Computed properties of Rb2CdZnAs2 (P-6m2)

This crystal was derived from Rb2CdZnSb2 (P-6m2) by replacing Sb by As.

Method
VASP relaxed the cell in r2SCAN, with PBE PAW potentials (Zn, As, Rb_sv, Cd), a 450 eV cutoff, Gaussian smearing of 0.02 eV. A copy was also relaxed with the hybrid HSE06 (VASP) and PBEsol (VASP).

Computing times, on virtual CPUs of a shared Intel Xeon server
Method | k-points | One run
r2SCAN (VASP) | 7×7×3 | not given
r2SCAN (GPAW) | 7×7×3 | 86 s on 2 CPUs
PBEsol (VASP) | 7×7×3 | not given
HSE06 (VASP) | 4×4×2 | not given
PBEsol0 (VASP) | 4×4×2 | not given
One run is the wall time to compute the 6-atom cell from scratch, at fixed geometry with those k-points, plus any analysis of its bands, orbitals and charges, which differs between methods. Semilocal runs correct the energies, forces and stresses of HSE06 (VASP) and PBEsol0 (VASP) for a coarse k-mesh, and a single run's time leaves them out.

The HSE06 k-mesh is coarse, which can put its gap about 0.1 eV off.

Structure
data_Rb2CdZnAs2
_symmetry_space_group_name_H-M 'P-6m2'
_symmetry_Int_Tables_number 187
_cell_length_a 4.418
_cell_length_b 4.418
_cell_length_c 10.853
_cell_angle_alpha 90
_cell_angle_beta 90
_cell_angle_gamma 120
loop_
_atom_site_label
_atom_site_fract_x
_atom_site_fract_y
_atom_site_fract_z
Zn1 0.6667 0.3333 0.5
Rb1 0 0 0.2529
Cd1 0.3333 0.6667 0
As1 0.3333 0.6667 0.5
As2 0.6667 0.3333 0

Properties
Property | Method and value
Band gap (eV) | r2SCAN gives 0.00, HSE06 gives 0.34, PBEsol gives 0.00
Formation energy (eV/atom) | r2SCAN gives −0.524, HSE06 gives −0.473, PBEsol gives −0.366
Volume per atom (Å³) | r2SCAN gives 30.58, HSE06 gives 30.97, PBEsol gives 29.97
Bulk modulus (GPa) | PBEsol gives 30
Harmonic-mean electron mass (m_e) | HSE06 gives 0.056
Harmonic-mean hole mass (m_e) | HSE06 gives 0.12

It has no band gap in r2SCAN. The hybrid PBEsol0 in the program VASP disagrees on the band gap, giving 1.09 eV.

Stability
At 0 K, PBEsol finds no imaginary vibration at the zone centre, though the machine-learned potential PET-MAD-S 1.6+D3(BJ) finds a vibration that is very soft or unstable.